Tetragonal Mn4FeAl5 from first principles

This crystal was modelled from Mn4CoAl5 (P4/mmm) by replacing Co by Fe.

We optimised the atoms and lattice with plane-wave PBEsol in VASP, keeping the symmetry. We then ran r2SCAN (VASP) on the result.

Computing times, on virtual CPUs of a shared Intel Xeon server
Method | k-points | One run
PBEsol (VASP) | 12×12×2 | not given
r2SCAN (VASP) | 12×12×2 | not given
PBEsol+DMFT (w2dynamics) | 14×14×2 | 12 min on 8 CPUs
One run is the wall time to compute the 10-atom cell from scratch, at fixed geometry with those k-points, plus any analysis of its bands, orbitals and charges, which differs between methods. DMFT's k-points and times are for primitive cells, which can have fewer atoms, and one run covers its bands and all the iterations of its loop.

The formation energy's elemental references include antiferromagnetic fcc Mn. The anisotropy is the energy with the spins across an axis, as a mean over such directions, less that with them along it. Here that axis is the crystal's main axis of symmetry. It is the spin-orbit part alone, with no dipolar or shape energy, for a perfectly ordered crystal at 0 K, from the magnetic force theorem on a finer k-mesh than the one listed (in the first method, 23×23×4). In tests on 17 metals, PBEsol gave the measured sign for 16, but came within a factor of two for only 10. The spins were started parallel, and another order may lie lower.

Property | Method and value
Formation energy (eV/atom) | PBEsol gives −0.263
Spin moment per atom (μB) | PBEsol gives 0.83, r2SCAN gives 1.06
Volume per atom (Å³) | PBEsol gives 12.44
Magnetocrystalline anisotropy (positive for an easy axis), in meV/atom | PBEsol gives 0.077
Magnetocrystalline anisotropy per volume (positive for an easy axis), in MJ/m³ | PBEsol gives 0.99

It has no band gap in PBEsol, and the states at the Fermi level are mainly Mn d and Fe d. AM05 in the program Quantum ESPRESSO has no result, as it failed a test of convergence. Dynamical mean-field theory (PBEsol+DMFT in w2dynamics; U = 6.6 eV and J = 0.82 eV on Fe d; U = 6 eV and J = 0.76 eV on Mn d) describes the paramagnet at 600 K. Such results depend on U and J. The paramagnet is a bad metal, in which d electrons of Mn scatter too strongly to form quasiparticles, so it has no mass enhancement. It has unscreened d moments of up to 2.2 μB.

The crystal is tetragonal (P4/mmm). Its primitive cell in extended XYZ format, in Å:
10
Lattice="-2.7816 0 0 0 -2.7816 0 0 0 16.0745" pbc="T T T"
Al -1.391 -1.391 8.037
Al -1.391 -1.391 1.426
Al -1.391 -1.391 14.649
Al -1.391 -1.391 4.722
Al -1.391 -1.391 11.353
Mn 0 0 3.079
Mn 0 0 12.996
Mn 0 0 6.376
Mn 0 0 9.699
Fe 0 0 0